Relaxed structures: Ta3CrAl2C2

One point defect at a time was put into Ta3CrAl2C2: C-on-Al antisite (15-fold site); Cr-on-Al antisite (12-fold site); Ta vacancy (site 2 of 3). The perfect cell has 32 atoms. Its lattice was held, and the atoms relaxed.

A neutral C-on-Al antisite (15-fold site) in Ta3CrAl2C2 (P3m1), 32-atom cell, relaxed in r2SCAN:
{"group": "P3m1", "cell": {"a": 6.072, "c": 13.521}, "sites": [["Al", "1b", "1/3", "2/3", 0.1685], ["Al", "3d", 0.1625, 0.3251, 0.6907], ["Al", "3d", 0.335, 0.1675, 0.1671], ["C", "1a", 0, 0, 0.4265], ["C", "1a", 0, 0, 0.9082], ["C", "1c", "2/3", "1/3", 0.6128], ["C", "3d", 0.0007, 0.5003, 0.9044], ["C", "3d", 0.5004, 0.0008, 0.4266], ["Cr", "1b", "1/3", "2/3", 0.8317], ["Cr", "3d", 0.3231, 0.1616, 0.8401], ["Ta", "1b", "1/3", "2/3", 0.5164], ["Ta", "1c", "2/3", "1/3", 0.0005], ["Ta", "1c", "2/3", "1/3", 0.3326], ["Ta", "3d", 0.1663, 0.3326, 0.333], ["Ta", "3d", 0.1679, 0.3358, 0.0019], ["Ta", "3d", 0.3407, 0.1703, 0.5237]]}

A neutral C-on-Al antisite (15-fold site) in Ta3CrAl2C2 (P3m1), 32-atom cell, relaxed in PBEsol:
{"group": "P3m1", "cell": {"a": 6.055, "c": 13.453}, "sites": [["Al", "1b", "1/3", "2/3", 0.1684], ["Al", "3d", 0.1646, 0.3291, 0.6902], ["Al", "3d", 0.3345, 0.1672, 0.167], ["C", "1a", 0, 0, 0.4273], ["C", "1a", 0, 0, 0.9076], ["C", "1c", "2/3", "1/3", 0.6167], ["C", "3d", 0.0004, 0.5002, 0.9042], ["C", "3d", 0.5006, 0.0012, 0.4269], ["Cr", "1b", "1/3", "2/3", 0.8325], ["Cr", "3d", 0.3243, 0.1621, 0.839], ["Ta", "1b", "1/3", "2/3", 0.5163], ["Ta", "1c", "2/3", "1/3", 0.3332], ["Ta", "1c", "2/3", "1/3", 0.9997], ["Ta", "3d", 0.1663, 0.3325, 0.3337], ["Ta", "3d", 0.1677, 0.3353, 0.0011], ["Ta", "3d", 0.3408, 0.1704, 0.5238]]}

A neutral Cr-on-Al antisite (12-fold site) in Ta3CrAl2C2 (P3m1), 32-atom cell, spin-polarized, relaxed in r2SCAN:
{"group": "P3m1", "cell": {"a": 6.072, "c": 13.521}, "sites": [["Al", "1b", "1/3", "2/3", 0.6816], ["Al", "3d", 0.3321, 0.166, 0.6816], ["Al", "3d", 0.5005, 0.001, 0.1678], ["C", "1c", "2/3", "1/3", 0.425], ["C", "1c", "2/3", "1/3", 0.9058], ["C", "3d", 0.167, 0.334, 0.9066], ["C", "3d", 0.1672, 0.3344, 0.4247], ["Cr", "1a", 0, 0, 0.1651], ["Cr", "1a", 0, 0, 0.8371], ["Cr", "3d", 0.0011, 0.5005, 0.8369], ["Ta", "1a", 0, 0, 0.5167], ["Ta", "1b", "1/3", "2/3", 0.0034], ["Ta", "1b", "1/3", "2/3", 0.3317], ["Ta", "3d", 0.0004, 0.5002, 0.5177], ["Ta", "3d", 0.3337, 0.1668, 0.332], ["Ta", "3d", 0.3349, 0.1675, 0.003]]}

A neutral Cr-on-Al antisite (12-fold site) in Ta3CrAl2C2 (P3m1), 32-atom cell, spin-polarized, relaxed in PBEsol:
{"group": "P3m1", "cell": {"a": 6.055, "c": 13.453}, "sites": [["Al", "1b", "1/3", "2/3", 0.6871], ["Al", "3d", 0.3329, 0.1664, 0.6869], ["Al", "3d", 0.5003, 0.0006, 0.166], ["C", "1c", "2/3", "1/3", 0.4257], ["C", "1c", "2/3", "1/3", 0.9046], ["C", "3d", 0.167, 0.334, 0.9051], ["C", "3d", 0.1673, 0.3347, 0.4255], ["Cr", "1a", 0, 0, 0.1654], ["Cr", "1a", 0, 0, 0.8362], ["Cr", "3d", 0.5, 0.0001, 0.8347], ["Ta", "1a", 0, 0, 0.5185], ["Ta", "1b", "1/3", "2/3", 0.3324], ["Ta", "1b", "1/3", "2/3", 0.9987], ["Ta", "3d", 0, 0.5, 0.5196], ["Ta", "3d", 0.3332, 0.1666, 0.3322], ["Ta", "3d", 0.3334, 0.1667, 0.9995]]}

A neutral Ta vacancy (site 2 of 3) in Ta3CrAl2C2 (P3m1), 32-atom cell, relaxed in r2SCAN:
{"group": "P3m1", "cell": {"a": 6.072, "c": 13.521}, "sites": [["Al", "1a", 0, 0, 0.686], ["Al", "1c", "2/3", "1/3", 0.1687], ["Al", "3d", 0.0074, 0.5037, 0.6855], ["Al", "3d", 0.159, 0.3179, 0.1694], ["C", "1b", "1/3", "2/3", 0.4236], ["C", "1b", "1/3", "2/3", 0.9052], ["C", "3d", 0.3339, 0.1669, 0.9049], ["C", "3d", 0.3351, 0.1675, 0.4229], ["Cr", "1c", "2/3", "1/3", 0.8329], ["Cr", "3d", 0.167, 0.334, 0.8356], ["Ta", "1a", 0, 0, 0.001], ["Ta", "1c", "2/3", "1/3", 0.5241], ["Ta", "3d", 0.0009, 0.5004, 0.0002], ["Ta", "3d", 0.1647, 0.3294, 0.515], ["Ta", "3d", 0.5026, 0.0052, 0.3345]]}

A neutral Ta vacancy (site 2 of 3) in Ta3CrAl2C2 (P3m1), 32-atom cell, relaxed in PBEsol:
{"group": "P3m1", "cell": {"a": 6.055, "c": 13.453}, "sites": [["Al", "1a", 0, 0, 0.6864], ["Al", "1c", "2/3", "1/3", 0.1687], ["Al", "3d", 0.0061, 0.503, 0.6858], ["Al", "3d", 0.1591, 0.3181, 0.1696], ["C", "1b", "1/3", "2/3", 0.424], ["C", "1b", "1/3", "2/3", 0.905], ["C", "3d", 0.3331, 0.1666, 0.4224], ["C", "3d", 0.3338, 0.1669, 0.9049], ["Cr", "1c", "2/3", "1/3", 0.8335], ["Cr", "3d", 0.167, 0.3339, 0.8357], ["Ta", "1a", 0, 0, 0.0004], ["Ta", "1c", "2/3", "1/3", 0.5232], ["Ta", "3d", 0.0008, 0.5004, 0.9997], ["Ta", "3d", 0.1647, 0.3294, 0.5152], ["Ta", "3d", 0.5024, 0.0048, 0.3347]]}
